Tl2O3 (R-3c)

The starting structure is that of In2O3 (R-3c), with In replaced by Tl.

VASP relaxed the cell in PBE, with PBE PAW potentials (O, Tl_d), a 520 eV cutoff, Gaussian smearing of 0.02 eV. A copy was also relaxed with the machine-learned potential SevenNet-0.

Computing times, on virtual CPUs of a shared server
Method | k-points | One run
PBE (VASP) | 5×5×5 | 1.7 min on 1 CPU
mBJ (VASP) | 5×5×5 | 4.1 min on 1 CPU
HSE03 (VASP) | 3×3×3 | 6.5 min on 4 CPUs
SevenNet-0 | n/a | under 1 s on 1 CPU
One run is the wall time to compute the 10-atom cell from scratch, at fixed geometry with those k-points, plus any analysis of its bands, orbitals and charges, which differs between methods.

The crystal is trigonal (R-3c). Its primitive cell in POSCAR format:
Tl2O3
1.0
2.9304 1.6919 5.0641
-2.9304 1.6919 5.0641
0 -3.3838 5.0641
O Tl
6 4
Direct
0.043 0.75 0.457
0.75 0.457 0.043
0.457 0.043 0.75
0.957 0.25 0.543
0.543 0.957 0.25
0.25 0.543 0.957
0.6389 0.6389 0.6389
0.8611 0.8611 0.8611
0.3611 0.3611 0.3611
0.1389 0.1389 0.1389

Tl has 6 O at 2.25 to 2.41 Å.

Property | PBE | SevenNet-0
Formation energy (eV/atom) | −0.640 | −0.683
Volume per atom (Å³) | 15.06 | 15.07
Bulk modulus (GPa) | 109 | 107
Highest TO phonon at Γ (cm⁻¹) | 481 | 492

It has no band gap in PBE.

A sample of this composition has been made, with a cell that fits Ia-3 (Gomis et al., 2015).

At 0 K, PBE finds no imaginary vibration at the zone centre.